Relaxed structures: Sc3Hf2ZrRu3Ir3

Biaxial strain was applied to Sc3Hf2ZrRu3Ir3 in the (010) plane. Positive strain is tensile. Indices refer to the conventional cell of the ordered crystal (Imm2). On the cubic axes of the simpler crystal in which Hf and Zr aren't told apart, (010) is of the type {110}. The atoms and the rest of the lattice relaxed, so that the only stress is the imposed one.

Sc3Hf2ZrRu3Ir3 (Imm2), -0.75% biaxial strain in the (010) plane, relaxed in r2SCAN:
{"group": "Imm2", "cell": {"a": 4.535, "b": 13.786, "c": 6.401}, "sites": [["Hf", "4d", 0, 0.3334, 0.5003], ["Ir", "2b", 0, 0.5, 0.7482], ["Ir", "4d", 0, 0.1673, 0.7507], ["Ru", "2b", 0, 0.5, 0.2509], ["Ru", "4d", 0, 0.1671, 0.2497], ["Sc", "2a", 0, 0, 0.9995], ["Sc", "4d", 0, 0.3328, 0.9999], ["Zr", "2a", 0, 0, 0.5001]]}

Sc3Hf2ZrRu3Ir3 (Imm2), -0.75% biaxial strain in the (010) plane, relaxed in PBEsol:
{"group": "Imm2", "cell": {"a": 4.501, "b": 13.685, "c": 6.353}, "sites": [["Hf", "4d", 0, 0.3334, 0.4996], ["Ir", "2b", 0, 0.5, 0.2517], ["Ir", "4d", 0, 0.1672, 0.2494], ["Ru", "2b", 0, 0.5, 0.7493], ["Ru", "4d", 0, 0.167, 0.7501], ["Sc", "2a", 0, 0, 0.0005], ["Sc", "4d", 0, 0.3328, 0.0002], ["Zr", "2a", 0, 0, 0.4999]]}

Sc3Hf2ZrRu3Ir3 (Imm2), -1.5% biaxial strain in the (010) plane, relaxed in r2SCAN:
{"group": "Imm2", "cell": {"a": 4.5, "b": 13.871, "c": 6.353}, "sites": [["Hf", "4d", 0, 0.3334, 0.5006], ["Ir", "2b", 0, 0.5, 0.7482], ["Ir", "4d", 0, 0.1673, 0.7506], ["Ru", "2b", 0, 0.5, 0.2509], ["Ru", "4d", 0, 0.1671, 0.2498], ["Sc", "2a", 0, 0, 0.9992], ["Sc", "4d", 0, 0.3328, 0.9996], ["Zr", "2a", 0, 0, 0.5004]]}

Sc3Hf2ZrRu3Ir3 (Imm2), -1.5% biaxial strain in the (010) plane, relaxed in PBEsol:
{"group": "Imm2", "cell": {"a": 4.467, "b": 13.776, "c": 6.305}, "sites": [["Hf", "4d", 0, 0.3334, 0.5007], ["Ir", "2b", 0, 0.5, 0.7483], ["Ir", "4d", 0, 0.1673, 0.7504], ["Ru", "2b", 0, 0.5, 0.2507], ["Ru", "4d", 0, 0.167, 0.25], ["Sc", "2a", 0, 0, 0.9992], ["Sc", "4d", 0, 0.3328, 0.9996], ["Zr", "2a", 0, 0, 0.5005]]}

Sc3Hf2ZrRu3Ir3 (Imm2), -2.25% biaxial strain in the (010) plane, relaxed in r2SCAN:
{"group": "Imm2", "cell": {"a": 4.466, "b": 13.954, "c": 6.304}, "sites": [["Hf", "4d", 0, 0.3334, 0.5009], ["Ir", "2b", 0, 0.5, 0.7482], ["Ir", "4d", 0, 0.1673, 0.7505], ["Ru", "2b", 0, 0.5, 0.2509], ["Ru", "4d", 0, 0.1671, 0.2499], ["Sc", "2a", 0, 0, 0.999], ["Sc", "4d", 0, 0.3328, 0.9993], ["Zr", "2a", 0, 0, 0.5007]]}

Sc3Hf2ZrRu3Ir3 (Imm2), -2.25% biaxial strain in the (010) plane, relaxed in PBEsol:
{"group": "Imm2", "cell": {"a": 4.433, "b": 13.867, "c": 6.257}, "sites": [["Hf", "4d", 0, 0.3334, 0.5009], ["Ir", "2b", 0, 0.5, 0.7482], ["Ir", "4d", 0, 0.1673, 0.7502], ["Ru", "2b", 0, 0.5, 0.2507], ["Ru", "4d", 0, 0.1671, 0.2502], ["Sc", "2a", 0, 0, 0.9989], ["Sc", "4d", 0, 0.3328, 0.9993], ["Zr", "2a", 0, 0, 0.5008]]}

Sc3Hf2ZrRu3Ir3 (Imm2), -2.25% biaxial strain in the (010) plane, other dimensions held, relaxed in r2SCAN:
{"group": "Imm2", "cell": {"a": 4.466, "b": 13.699, "c": 6.304}, "sites": [["Hf", "4d", 0, 0.3334, 0.5005], ["Ir", "2b", 0, 0.5, 0.7482], ["Ir", "4d", 0, 0.1673, 0.7506], ["Ru", "2b", 0, 0.5, 0.2509], ["Ru", "4d", 0, 0.1671, 0.2499], ["Sc", "2a", 0, 0, 0.9993], ["Sc", "4d", 0, 0.3328, 0.9997], ["Zr", "2a", 0, 0, 0.5003]]}

Sc3Hf2ZrRu3Ir3 (Imm2), -2.25% biaxial strain in the (010) plane, other dimensions held, relaxed in PBEsol:
{"group": "Imm2", "cell": {"a": 4.433, "b": 13.596, "c": 6.257}, "sites": [["Hf", "4d", 0, 0.3334, 0.5005], ["Ir", "2b", 0, 0.5, 0.7484], ["Ir", "4d", 0, 0.1672, 0.7504], ["Ru", "2b", 0, 0.5, 0.2507], ["Ru", "4d", 0, 0.167, 0.2501], ["Sc", "2a", 0, 0, 0.9993], ["Sc", "4d", 0, 0.3329, 0.9996], ["Zr", "2a", 0, 0, 0.5004]]}
